Relaxed structures: GeSi3

Films of GeSi3 with (100) faces were cut to different thicknesses. Hydrogen caps every broken bond. The in-plane lattice was held at the bulk's, and all atoms relaxed.

The (100) surface of GeSi3 (C2), 6.8 Å film, hydrogen-capped, relaxed in PBE (GPAW):
24
Lattice="6.7558 0 0 0 6.7506 0 0 0 20.395" pbc="T T F"
H 0.185 4.127 6.423
H 6.465 0.665 6.545
H 3.587 2.644 6.562
H 3.262 5.982 6.553
Si 5.976 0.964 7.939
Ge 0.707 4.428 7.868
Si 2.728 5.712 7.936
Si 4.085 2.347 7.953
Si 2.691 0.974 9.19
Ge 0.705 2.328 9.192
Si 4.085 4.349 9.242
Si 6.012 5.725 9.233
Ge 4.083 1.011 11.203
Si 6.069 2.364 11.205
Si 2.634 4.364 11.162
Si 0.707 5.74 11.153
Si 0.707 0.991 12.442
Si 2.598 2.374 12.456
Si 6.106 4.377 12.459
Ge 4.085 5.661 12.527
H 0.209 0.695 13.833
H 3.087 2.673 13.85
H 6.64 4.107 13.842
H 3.563 5.962 13.972
